Crystal record: SnGeSb4Te8 (P1)

The starting structure is that of GeSb2Te4 (I-4m2), with half of the Ge replaced by Sn in one ordered arrangement.

Method
Structure relaxed by PBE in the program VASP. Also run on that structure: the hybrid HSE06@PBE (GPAW). Relaxed separately: the machine-learned potential SevenNet-l3i5+D3(BJ).

Computing times, on virtual CPUs of a shared server
Method | k-points | One run
PBE (VASP) | 5×5×5 | not given
GLLB-SC (GPAW) | 5×5×5 | 5.9 min on 6 CPUs
HSE06@PBE (GPAW) | 3×3×3 | 8.3 min on 8 CPUs
SevenNet-l3i5+D3(BJ) | n/a | under 1 s on 1 CPU
One run is the wall time to compute the 14-atom cell from scratch, at fixed geometry with those k-points, plus any analysis of its bands, orbitals and charges, which differs between methods.

The HSE06@PBE k-mesh misses a band edge, which was reached by a step of 0.10 eV along the PBE bands. Spin-orbit coupling is left out of the properties listed below, though the crystal holds Te.

Properties
Property | PBE | HSE06@PBE | SevenNet-l3i5+D3(BJ)
Band gap (eV) | 0.15 | 0.39 | n/a
Formation energy (eV/atom) | −0.069 | n/a | −0.076
Volume per atom (Å³) | 34.97 | n/a | 31.89
Bulk modulus (GPa) | n/a | n/a | 33

Experiment
A sample of this composition has been made, with a cell that fits R-3m (Welzmiller et al., 2014).

Stability
At 0 K, SevenNet-l3i5+D3(BJ) finds no imaginary vibration in a supercell of 56 atoms.

Structure
Triclinic, P1 (No. 1), with a = 6.255 Å, b = 7.502 Å, c = 11.768 Å, α = 77.1°, β = 77.8°, γ = 66.6°
Ge (0.040, 0.978, 0.9801)
Sn (0.020, 0.488, 0.4841)
Sb (0.549, 0.731, 0.2281), (0.266, 0.394, 0.1118), (0.553, 0.235, 0.7342), (0.273, 0.896, 0.6120)
Te (0.986, 0.764, 0.2491), (0.730, 0.358, 0.1506), (0.489, 0.516, 0.5076), (0.195, 0.123, 0.3840), (0.994, 0.252, 0.7640), (0.734, 0.863, 0.6538), (0.476, 0.014, 0.0038), (0.196, 0.637, 0.8868)